Relaxed structures: SrS2

In SrS2, every S atom was replaced by Se or Te. Each began in the structure of SrS2, and the atoms and the lattice relaxed within its symmetry.

SrS2 (C2/c), relaxed in PBEsol+D3 (SIESTA):
{"group": "C2/c", "cell": {"a": 8.844, "b": 4.446, "c": 8.302, "beta": 117.17}, "sites": [["S", "8f", 0.1582, 0.3734, 0.0263], ["Sr", "4e", 0, 0.1278, 0.25]]}

SrSe2 (C2/c), relaxed in PBEsol+D3 (SIESTA):
{"group": "C2/c", "cell": {"a": 9.448, "b": 4.607, "c": 8.6, "beta": 118.5}, "sites": [["Se", "8f", 0.1528, 0.3879, 0.5356], ["Sr", "4e", 0, 0.1157, 0.75]]}

SrTe2 (C2/c), relaxed in HSE06 (our DFT code):
{"group": "C2/c", "cell": {"a": 10.642, "b": 5.084, "c": 9.445, "beta": 120.23}, "sites": [["Sr", "4e", 0, 0.1202, 0.75], ["Te", "8f", 0.1529, 0.3856, 0.535]]}

SrTe2 (C2/c), relaxed in PBEsol (our DFT code):
{"group": "C2/c", "cell": {"a": 10.47, "b": 5.046, "c": 9.446, "beta": 122.47}, "sites": [["Sr", "4e", 0, 0.122, 0.75], ["Te", "8f", 0.1462, 0.3791, 0.5393]]}

SrTe2 (C2/c), relaxed in r2SCAN (our DFT code):
{"group": "C2/c", "cell": {"a": 10.601, "b": 5.121, "c": 9.548, "beta": 121.29}, "sites": [["Sr", "4e", 0, 0.1219, 0.75], ["Te", "8f", 0.149, 0.3822, 0.5362]]}

SrTe2 (C2/c), relaxed in PBEsol+D3 (SIESTA):
{"group": "C2/c", "cell": {"a": 10.635, "b": 4.765, "c": 8.911, "beta": 117.02}, "sites": [["Sr", "4e", 0, 0.0937, 0.75], ["Te", "8f", 0.1527, 0.4061, 0.5427]]}

SrSe2 (C2/c), held on the lattice of SrS2, relaxed in HSE06 (our DFT code):
{"group": "C2/c", "cell": {"a": 9.051, "b": 4.562, "c": 8.494, "beta": 118.48}, "sites": [["Se", "8f", 0.152, 0.3821, 0.5312], ["Sr", "4e", 0, 0.1201, 0.75]]}

SrSe2 (C2/c), held on the lattice of SrS2, relaxed in PBEsol (our DFT code):
{"group": "C2/c", "cell": {"a": 8.85, "b": 4.493, "c": 8.372, "beta": 117.94}, "sites": [["Se", "8f", 0.147, 0.3904, 0.0335], ["Sr", "4e", 0, 0.1101, 0.25]]}

SrSe2 (C2/c), held on the lattice of SrS2, relaxed in r2SCAN (our DFT code):
{"group": "C2/c", "cell": {"a": 9.076, "b": 4.559, "c": 8.475, "beta": 118.52}, "sites": [["Se", "8f", 0.1506, 0.3837, 0.5325], ["Sr", "4e", 0, 0.1174, 0.75]]}

SrSe2 (C2/c), held on the lattice of SrS2, relaxed in PBEsol+D3 (SIESTA):
{"group": "C2/c", "cell": {"a": 8.843, "b": 4.447, "c": 8.301, "beta": 117.18}, "sites": [["Se", "8f", 0.1485, 0.3959, 0.0358], ["Sr", "4e", 0, 0.1049, 0.25]]}
